Hexagonal HfZrCS from first principles

The starting structure is a calculated one from the Open Quantum Materials Database.

Method
r2SCAN: meta-GGA DFT (our DFT code), gave the structure
HSE06: hybrid DFT (our DFT code), relaxed for itself
PBEsol: plane-wave DFT (our DFT code), relaxed for itself
PET-OMAD-S: machine-learned potential, relaxed for itself

Computing times, on virtual CPUs of a shared AMD EPYC server
Method | k-points | One run
r2SCAN (our DFT code) | 13×13×3 | 56 s on 1 CPU
r2SCAN (VASP) | 13×13×3 | not given
PBEsol (our DFT code) | 13×13×3 | 38 s on 1 CPU
r2SCAN+rVV10 (VASP) | 13×13×3 | not given
HSE06 (our DFT code) | 12×12×3 | 75 s on 8 CPUs
PET-OMAD-S | n/a | under 1 s on 1 CPU
One run is the wall time to compute the 8-atom cell from scratch, at fixed geometry with those k-points, plus any analysis of its bands, orbitals and charges, which differs between methods.

The formation energy's elemental references include diamond-cubic C and the S8 molecule. HSE06 tends to make a metal's bands too wide and its moments too large, so a GGA is often nearer to measurement. The density of states is a broadened average over interpolated bands, and can be 20% or more from the value at the Fermi level itself.

Structure
data_HfZrCS
_symmetry_space_group_name_H-M 'P-6m2'
_symmetry_Int_Tables_number 187
_cell_length_a 3.403
_cell_length_b 3.403
_cell_length_c 12.114
_cell_angle_alpha 90
_cell_angle_beta 90
_cell_angle_gamma 120
loop_
_atom_site_label
_atom_site_fract_x
_atom_site_fract_y
_atom_site_fract_z
C1 0.3333 0.6667 0.2554
S1 0.6667 0.3333 0
S2 0 0 0.5
Zr1 0 0 0.1508
Hf1 0.6667 0.3333 0.3508

Properties
Formation energy (eV/atom): r2SCAN gives −1.565, HSE06 gives −1.516, PBEsol gives −1.477, PET-OMAD-S gives −1.480
Volume per atom (Å³): r2SCAN gives 15.18, HSE06 gives 15.04, PBEsol gives 14.75, PET-OMAD-S gives 14.76
Bulk modulus (GPa): PET-OMAD-S gives 165
Density of states within 0.4 eV of E_F (states/eV per atom): r2SCAN gives 0.22, HSE06 gives 0.18, PBEsol gives 0.21

It has no band gap in r2SCAN, and the states at the Fermi level are mainly Zr d and Hf d. It has none in HSE06 either.

Stability
At 0 K, PET-OMAD-S finds no imaginary vibration in a supercell of 32 atoms.